Crystal record: In4Ga2As3PSb2 (P1)

In4Ga2As3PSb2 was modelled from In2GaAs2Sb (Cm; itself made from InAs by substitution) by replacing 25% of the As by P in an ordered pattern.

r2SCAN: meta-GGA DFT, gave the structure
HSE06: hybrid DFT, relaxed for itself
PBEsol: plane-wave DFT, relaxed for itself

Computing times, on virtual CPUs of a shared AMD EPYC server
Method | k-points | One run
r2SCAN | 4×4×4 | 2.8 min on 1 CPU
PBEsol | 4×4×4 | 1.7 min on 1 CPU
r2SCAN+D3(BJ) | 4×4×4 | 82 s on 1 CPU
HSE06 | 2×2×2 | 72 s on 1 CPU
One run is the wall time to compute the 12-atom cell from scratch, at fixed geometry with those k-points, plus any analysis of its bands, orbitals and charges, which differs between methods. Semilocal runs correct the energies, forces and stresses of HSE06 for a coarse k-mesh, and a single run's time leaves them out.

Spin-orbit coupling is left out of the properties listed below, though the crystal holds Sb. The formation energy's elemental references include orthorhombic P. The HSE06 k-mesh is coarse, which can put its gap about 0.1 eV off.

data_In4Ga2As3PSb2
_symmetry_space_group_name_H-M 'P1'
_symmetry_Int_Tables_number 1
_cell_length_a 7.431
_cell_length_b 7.439
_cell_length_c 7.439
_cell_angle_alpha 70.33
_cell_angle_beta 60.23
_cell_angle_gamma 80.53
loop_
_atom_site_label
_atom_site_fract_x
_atom_site_fract_y
_atom_site_fract_z
Ga1 0.691 0.8731 0.0277
Ga2 0.6837 0.3707 0.5284
P1 0.9816 0.9935 0.0028
As1 0.9834 0.4942 0.5025
As2 0.6699 0.0115 0.6768
As3 0.6748 0.5125 0.1744
In1 0.9772 0.8726 0.3737
In2 0.9782 0.3617 0.8831
In3 0.3386 0.3875 0.2175
In4 0.3277 0.8881 0.7252
Sb1 0.3479 0.9922 0.3188
Sb2 0.346 0.4925 0.8191

Property | r2SCAN | HSE06 | PBEsol
Band gap (eV) | 0.02 | 0.37 | 0.00
Formation energy (eV/atom) | −0.319 | −0.305 | −0.161
Volume per atom (Å³) | 28.01 | 27.99 | 27.70
Bulk modulus (GPa) | n/a | n/a | 55

The r2SCAN gap is so narrow that the bands may be crossed or inverted.

At 0 K, r2SCAN finds no imaginary vibration at the zone centre.